Computed properties of RuAuF6 (R-3m)

The starting structure is a calculated one from the Open Quantum Materials Database.

Method
Structure relaxed by r2SCAN in our DFT code. Also run on that structure: the hybrid HSE06 (our DFT code). Relaxed separately: PBEsol (our DFT code) and the machine-learned potential SevenNet-0.

Computing times, on virtual CPUs of a shared AMD EPYC server
Method | k-points | One run
r2SCAN (our DFT code) | 9×9×9 | 1.9 min on 1 CPU
r2SCAN (GPAW) | 9×9×9 | not given
PBEsol (our DFT code) | 9×9×9 | 63 s on 1 CPU
r2SCAN (our DFT code, second run) | 9×9×9 | 53 s on 1 CPU
MGGAC (VASP) | 9×9×9 | not given
HISS (our DFT code) | 5×5×5 | 61 s on 2 CPUs
HSE06 (our DFT code) | 9×9×9 | 40 s on 16 CPUs
HSE06 (VASP) | 5×5×5 | not given
SevenNet-0 | n/a | under 1 s on 1 CPU
PBEsol+DMFT (w2dynamics) | 8×8×8 | not given
One run is the wall time to compute the 8-atom cell from scratch, at fixed geometry with those k-points, plus any analysis of its bands, orbitals and charges, which differs between methods. DMFT's k-points and times are for primitive cells, which can have fewer atoms, and one run covers its bands and all the iterations of its loop.

A machine-learned potential finds that this structure, once disturbed, distorts and gains at least 67 meV per atom. Bulk RuAuF6 was computed with parallel spins. At its relaxed geometry under PBEsol, the lower of two antiparallel starts ends within 15 meV per magnetic atom, so the true order is left open.

Structure
Trigonal, R-3m (No. 166, hexagonal axes), with a = 7.146 Å, c = 7.184 Å
F 18h (0.2116, 0.4233, 0.012)
Ru 3b (0, 0, 1/2)
Au 3a (0, 0, 0)

Ru has 6 F at 1.87 Å.

Properties
Property | r2SCAN | HSE06 | PBEsol | SevenNet-0
Band gap (eV) | 0.95 | 2.05 | 0.49 | n/a
Formation energy (eV/atom) | −1.571 | n/a | −1.298 | −1.270
Spin moment per atom (μB) | 0.38 | 0.38 | 0.37 | n/a
Volume per atom (Å³) | 13.24 | n/a | 13.13 | 13.21
Highest TO phonon at Γ (cm⁻¹) | n/a | n/a | 609 | 628

In r2SCAN the valence edge is mainly Au d; the conduction edge is mainly Ru d. The hybrid HISS in our DFT code disagrees on the band gap, giving 2.61 eV. Dynamical mean-field theory (PBEsol+DMFT in w2dynamics; U = 4.8 eV and J = 0.62 eV on Ru d; a static U of 12 eV on F p) describes the paramagnet at 600 K. Such results depend on U and J, and a gap is typically 0.6 eV off. The paramagnet is an insulator, whose states are 1% Ru d just below the gap and 86% just above. It has a gap of about 1.4 eV and unscreened d moments of up to 2.7 μB.

Stability
At 0 K, PBEsol finds it unstable against strain.